Relaxed structures: Ag

In pure Ag, one Ag atom in 36 (site 1 of 2) was replaced by Fe or Mo. All runs used one cell of 36 atoms, in which the atoms and the lattice relaxed.

Fe substituting for Ag (site 1 of 2) in Ag (P63/mmc), 1 in 36, spin-polarized, relaxed in PBEsol (doubtful: the k-mesh, or the interpolation on it, may be too coarse):
{"group": "P-3m1", "cell": {"a": 8.548, "c": 9.416}, "sites": [["Ag", "1b", 0, 0, 0.5], ["Ag", "2d", "1/3", "2/3", 0.4992], ["Ag", "2d", "1/3", "2/3", 0.9995], ["Ag", "6g", 0, 0.3296, 0], ["Ag", "6h", 0, 0.3331, 0.5], ["Ag", "6i", 0.1098, 0.2197, 0.2467], ["Ag", "6i", 0.111, 0.5555, 0.249], ["Ag", "6i", 0.2224, 0.4448, 0.7496], ["Fe", "1a", 0, 0, 0]]}

Fe substituting for Ag (site 1 of 2) in Ag (P63/mmc), 1 in 36, spin-polarized, relaxed in r2SCAN (doubtful: the k-mesh, or the interpolation on it, may be too coarse):
{"group": "P-3m1", "cell": {"a": 8.664, "c": 9.523}, "sites": [["Ag", "1b", 0, 0, 0.5], ["Ag", "2d", "1/3", "2/3", 0.4994], ["Ag", "2d", "1/3", "2/3", 0.9998], ["Ag", "6g", 0, 0.3308, 0], ["Ag", "6h", 0, 0.3328, 0.5], ["Ag", "6i", 0.11, 0.22, 0.2464], ["Ag", "6i", 0.1111, 0.5556, 0.2497], ["Ag", "6i", 0.2223, 0.4447, 0.7498], ["Fe", "1a", 0, 0, 0]]}

Mo substituting for Ag (site 1 of 2) in Ag (P63/mmc), 1 in 36, spin-polarized, relaxed in PBEsol (doubtful: the k-mesh, or the interpolation on it, may be too coarse):
{"group": "P-3m1", "cell": {"a": 8.581, "c": 9.4}, "sites": [["Ag", "1b", 0, 0, 0.5], ["Ag", "2d", "1/3", "2/3", 0.4992], ["Ag", "2d", "1/3", "2/3", 0.9995], ["Ag", "6g", 0, 0.332, 0], ["Ag", "6h", 0, 0.3338, 0.5], ["Ag", "6i", 0.1105, 0.221, 0.2487], ["Ag", "6i", 0.111, 0.5555, 0.2492], ["Ag", "6i", 0.2226, 0.4451, 0.7497], ["Mo", "1a", 0, 0, 0]]}

Mo substituting for Ag (site 1 of 2) in Ag (P63/mmc), 1 in 36, spin-polarized, relaxed in r2SCAN (doubtful):
{"group": "P-3m1", "cell": {"a": 8.69, "c": 9.55}, "sites": [["Ag", "1b", 0, 0, 0.5], ["Ag", "2d", "1/3", "2/3", 0.5003], ["Ag", "2d", "1/3", "2/3", 0], ["Ag", "6g", 0, 0.3339, 0], ["Ag", "6h", 0, 0.3337, 0.5], ["Ag", "6i", 0.1113, 0.2225, 0.2505], ["Ag", "6i", 0.1114, 0.5557, 0.2501], ["Ag", "6i", 0.2223, 0.4447, 0.7503], ["Mo", "1a", 0, 0, 0]]}
